Relaxed structures: Sr2Sb2Te

The outermost plane of Sb on both faces of a (101) film of Sr2Sb2Te was replaced by As, Nb or Bi. The film has 15 atoms in its cell. They relaxed, at the in-plane lattice that an earlier step gave it.

A (101) film of Sr2Sb2Te, about 12 Å thick (on the ordered crystal's own axes), relaxed in PBEsol:
15
Lattice="9.3438 0 0 -0.981 4.1677 0 0 0 24.6312" pbc="T T F"
Sr 8.209 1.932 6.864
Sb 5.067 3.392 6.964
Te 1.104 0.26 8.378
Sb 5.862 1.38 8.93
Sr 2.861 2.873 9.535
Sr 8.754 2.06 10.827
Sb 5.724 3.547 11.349
Te 1.962 0.462 12.316
Sb 6.562 1.545 13.282
Sr 3.533 3.031 13.805
Sr 0.082 2.219 15.096
Sb 6.425 3.712 15.701
Te 2.82 0.664 16.253
Sb 7.22 1.699 17.668
Sr 4.077 3.159 17.767

A (101) film of Sr2Sb2Te, about 12 Å thick (on the ordered crystal's own axes), relaxed in r2SCAN:
15
Lattice="9.3438 0 0 -0.981 4.1677 0 0 0 24.6312" pbc="T T F"
Sr 8.275 1.948 6.711
Sb 5.068 3.392 6.78
Te 1.164 0.274 8.271
Sb 5.898 1.388 8.744
Sr 2.902 2.882 9.489
Sr 8.752 2.06 10.76
Sb 5.704 3.542 11.356
Te 1.962 0.462 12.316
Sb 6.583 1.55 13.275
Sr 3.535 3.031 13.871
Sr 0.041 2.209 15.143
Sb 6.388 3.703 15.887
Te 2.76 0.65 16.36
Sb 7.219 1.699 17.851
Sr 4.011 3.143 17.92

A (101) film of Sr2Sb2Te, about 12 Å thick (on the ordered crystal's own axes), with As for the outermost Sb, relaxed in PBEsol:
15
Lattice="9.3438 0 0 -0.981 4.1677 0 0 0 23.9042" pbc="T T F"
Sr 8.085 1.903 6.546
As 5.189 3.421 6.885
Te 1.071 0.252 7.977
Sb 5.842 1.375 8.637
Sr 2.87 2.875 9.03
Sr 8.791 2.069 10.495
Sb 5.755 3.554 10.988
Te 1.962 0.462 11.952
Sb 6.531 1.537 12.916
Sr 3.495 3.022 13.41
Sr 0.073 2.217 14.874
Sb 6.445 3.716 15.267
Te 2.853 0.671 15.927
As 7.098 1.671 17.019
Sr 4.201 3.188 17.358

A (101) film of Sr2Sb2Te, about 12 Å thick (on the ordered crystal's own axes), with As for the outermost Sb, relaxed in r2SCAN:
15
Lattice="9.3438 0 0 -0.981 4.1677 0 0 0 23.9042" pbc="T T F"
Sr 8.143 1.917 6.407
As 5.197 3.423 6.748
Te 1.136 0.267 7.864
Sb 5.892 1.387 8.501
Sr 2.911 2.884 8.981
Sr 8.796 2.07 10.437
Sb 5.728 3.548 10.996
Te 1.962 0.462 11.952
Sb 6.558 1.544 12.908
Sr 3.491 3.021 13.467
Sr 0.032 2.207 14.923
Sb 6.395 3.704 15.403
Te 2.788 0.656 16.041
As 7.089 1.669 17.156
Sr 4.144 3.175 17.497

A (101) film of Sr2Sb2Te, about 12 Å thick (on the ordered crystal's own axes), with Nb for the outermost Sb, relaxed in PBEsol:
15
Lattice="9.3438 0 0 -0.981 4.1677 0 0 0 23.9042" pbc="T T F"
Sr 8.371 1.97 6.303
Nb 5.116 3.404 6.479
Te 1.196 0.281 8.005
Sb 5.735 1.35 8.082
Sr 2.867 2.874 9.262
Sr 8.703 2.048 10.401
Sb 5.711 3.544 10.966
Te 1.962 0.462 11.952
Sb 6.576 1.548 12.938
Sr 3.584 3.043 13.503
Sr 0.076 2.217 14.643
Sb 6.552 3.741 15.822
Te 2.728 0.642 15.899
Nb 7.17 1.688 17.425
Sr 3.916 3.121 17.601

A (101) film of Sr2Sb2Te, about 12 Å thick (on the ordered crystal's own axes), with Nb for the outermost Sb, relaxed in r2SCAN:
15
Lattice="9.3438 0 0 -0.981 4.1677 0 0 0 23.9042" pbc="T T F"
Sr 8.419 1.982 6.149
Nb 5.09 3.397 6.175
Sb 5.675 1.336 7.8
Te 1.205 0.284 7.934
Sr 2.909 2.884 9.192
Sr 8.717 2.052 10.352
Sb 5.711 3.544 10.98
Te 1.962 0.462 11.952
Sb 6.576 1.548 12.925
Sr 3.569 3.039 13.552
Sr 0.034 2.207 14.712
Te 2.719 0.64 15.97
Sb 6.612 3.756 16.105
Nb 7.197 1.694 17.729
Sr 3.868 3.11 17.756

A (101) film of Sr2Sb2Te, about 12 Å thick (on the ordered crystal's own axes), with Bi for the outermost Sb, relaxed in PBEsol:
15
Lattice="9.3438 0 0 -0.981 4.1677 0 0 0 23.9042" pbc="T T F"
Sr 8.238 1.939 6.495
Bi 4.994 3.375 6.487
Te 1.117 0.263 8.02
Sb 5.855 1.378 8.546
Sr 2.856 2.872 9.23
Sr 8.735 2.056 10.447
Sb 5.714 3.544 10.98
Te 1.962 0.462 11.952
Sb 6.573 1.547 12.924
Sr 3.552 3.035 13.457
Sr 0.087 2.22 14.674
Sb 6.432 3.713 15.358
Te 2.807 0.661 15.884
Bi 7.293 1.717 17.417
Sr 4.049 3.152 17.409

A (101) film of Sr2Sb2Te, about 12 Å thick (on the ordered crystal's own axes), with Bi for the outermost Sb, relaxed in r2SCAN:
15
Lattice="9.3438 0 0 -0.981 4.1677 0 0 0 23.9042" pbc="T T F"
Sr 8.3 1.954 6.344
Bi 5 3.376 6.3
Te 1.174 0.276 7.915
Sb 5.884 1.385 8.353
Sr 2.899 2.882 9.172
Sr 8.736 2.056 10.384
Sb 5.703 3.542 10.989
Te 1.962 0.462 11.952
Sb 6.584 1.55 12.915
Sr 3.551 3.035 13.52
Sr 0.044 2.21 14.732
Sb 6.403 3.706 15.551
Te 2.75 0.647 15.989
Bi 7.287 1.715 17.604
Sr 3.987 3.138 17.56
